Relaxed structures: FeNi2O4

In FeNi2O4, every Ni atom was replaced by Mn or Co. Each began in the structure of FeNi2O4, and the atoms and the lattice relaxed within its symmetry.

FeCo2O4 (Fd-3m), spin-polarized, relaxed in PBE (VASP):
{"group": "Fd-3m", "origin": 2, "cell": {"a": 8.143}, "sites": [["Co", "16c", 0, 0, 0], ["Fe", "8b", 0.125, 0.125, 0.625], ["O", "32e", 0.0125, 0.0125, 0.2375]]}

FeMn2O4 (Fd-3m), held on the lattice of FeNi2O4, spin-polarized, relaxed in PBE (VASP):
{"group": "Fd-3m", "origin": 2, "cell": {"a": 8.111}, "sites": [["Fe", "8b", 0.125, 0.125, 0.625], ["Mn", "16c", 0, 0, 0], ["O", "32e", 0.0107, 0.0107, 0.2393]]}
